Crystal record: K4CuCl5 (R3m)

This crystal was built from Li4CuCl5 (R3m) by replacing Li by K.

Structure relaxed by HSE06 in the program VASP. Relaxed separately: r2SCAN (VASP), the machine-learned potential MACE-MPA-0 and PBEsol (Quantum ESPRESSO).

Computing times, on virtual CPUs of a shared Intel Xeon server
Method | k-points | One run
HSE06 (VASP) | 4×4×4 | not given
PBEsol (Quantum ESPRESSO) | 6×6×6 | 9.4 min on 8 CPUs
r2SCAN (VASP) | 6×6×6 | not given
MACE-MPA-0 | n/a | under 1 s on 1 CPU
One run is the wall time to compute the 10-atom cell from scratch, at fixed geometry with those k-points, plus any analysis of its bands, orbitals and charges, which differs between methods. Semilocal runs correct the energies, forces and stresses of HSE06 (VASP) for a coarse k-mesh, and a single run's time leaves them out.

A machine-learned potential finds that this structure, once disturbed, distorts and gains at least 149 meV per atom. The HSE06 k-mesh is coarse, which can put its gap about 0.05 eV off.

Trigonal, R3m (No. 160, hexagonal axes), with a = 4.667 Å, c = 60.365 Å
K 3a (0, 0, 0.0033), 3a (0, 0, 0.1929), 3a (0, 0, 0.4085), 3a (0, 0, 0.5981)
Cl 3a (0, 0, 0.0534), 3a (0, 0, 0.2430), 3a (0, 0, 0.4587), 3a (0, 0, 0.6482), 3a (0, 0, 0.8396)
Cu 3a (0, 0, 0.8023)

K has 4 Cl at 2.95 to 3.03 Å; Cu has 4 Cl at 2.25 to 2.76 Å.

Property | HSE06 | r2SCAN | MACE-MPA-0 | PBEsol
Band gap (eV) | 3.15 | 1.44 | n/a | 1.15
Formation energy (eV/atom) | −1.625 | −1.689 | −1.591 | −1.502
Volume per atom (Å³) | 37.95 | 36.24 | 37.85 | 34.91
Harmonic-mean electron mass (m_e) | n/a | 0.656 | n/a | n/a
Harmonic-mean hole mass (m_e) | n/a | 4.68 | n/a | n/a

In HSE06 the valence edge is mainly Cu d; the conduction edge is mainly Cu s and Cl s.

At 0 K, MACE-MPA-0 finds it unstable, with imaginary vibration at the zone centre (down to 121i cm⁻¹).